Magnetic moments of Sr4WCr3O12 (P4/mmm)

The starting structure is that of Sr4MoFe3O12 (P4/mmm), with Fe replaced by Cr, and Mo replaced by W.

Method
VASP relaxed the atoms and the lattice in PBE+U, with PBE PAW potentials (O, Cr_pv, Sr_sv, W_sv), a 520 eV cutoff, Gaussian smearing of 0.05 eV, U = 3.7 eV on Cr d, U = 6.2 eV on W d and 4×4×3 k-points along the computed cell's own vectors. r2SCAN was run once at that geometry, with no U, from the same starting spins. Its potential for Cr has the 3p shell in the core. The spins are collinear and spin–orbit coupling is left out, so no moment has an orbital part. An atom's moment is the part within a sphere round it, so the atoms' moments needn't add up to the cell's. In a test, such moments on V to Ni lay typically 0.2 to 0.4 μB from measured ordered moments. In a test, a search of spin orders like the one below ended with antiparallel spins for three in four known antiferromagnets, and with parallel ones for seven in eight ferromagnets.

Computing times, on virtual CPUs of a shared server
Method | k-points | Work | Runs | Total CPU time
PBE+U (VASP) | 4×4×3 | 1 cell of 20 atoms, relaxed | 6 | 71 min
r2SCAN (VASP) | 4×4×3 | 1 cell of 20 atoms, fixed geometry | 1 | 28 min
A total includes any relaxation, mostly from another method's geometry, and further runs for band edges, spin states, other properties or references, whose cells and meshes can differ.

A machine-learned potential finds that the relaxed structure, once disturbed, distorts and gains about 6 meV per atom or more. The PBE+U formation energy is against the pure elements, each relaxed by the same method but with no U on Cr or W. It includes the fitted corrections of Wang et al. (2021) that the Materials Project uses: −0.687 eV for each O, −1.999 eV for each Cr and −4.438 eV for each W. In a test on known compounds, such values lay typically 0.05 eV per atom from measured enthalpies, and over 0.18 in one case of ten. It doesn't show whether the crystal is stable against other compounds.

Structure
The crystal is tetragonal, P4/mmm (No. 123), with a = 5.562 Å, c = 7.970 Å. These and the sites are of the conventional cell, and the computed one has 20 atoms.

Element | Site | Position | Spin moment in PBE+U (μB) | Spin moment in r2SCAN (μB)
O | 2g | 0, 0, 0.2458 | 0.00 | 0.01
O | 2h | 1/2, 1/2, 0.2491 | 0.02 | 0.00
O | 4k | 0.2418, 0.2418, 1/2 | −0.01 | −0.01
O | 4j | 0.2447, 0.2447, 0 | 0.00 | 0.00
Cr | 1d | 1/2, 1/2, 1/2 | −2.86 | −2.68
Cr | 1b | 0, 0, 1/2 | 1.99 | 2.10
Cr | 1c | 1/2, 1/2, 0 | 2.84 | 2.67
Sr | 4i | 0, 1/2, 0.2658 | 0.00 | 0.00
W | 1a | 0, 0, 0 | 0.00 | 0.02

Results
Property | Method and value
Net spin moment of the 20-atom cell | PBE+U gives 2.00 μB, r2SCAN gives 2.19 μB
Formation energy | PBE+U gives −2.750 eV/atom
Volume | PBE+U gives 12.33 Å³ per atom

In PBE+U the state given has antiparallel spins that don't cancel, and a gap at the computed k-points. Its spins started with sizes of 4 μB on Cr. The crystal was first relaxed from a start with parallel spins, and two other patterns of signs were then tried at that geometry. The lower lay 50 meV per atom of Cr below the first state, so it was relaxed in its turn and is the one given. The first had parallel spins, with a net moment of 8.00 μB for this cell. An order that wasn't tried may lie lower. The relaxation kept the symmetry of the atoms and their starting spins. Any distortions of under 0.02 Å were then averaged out.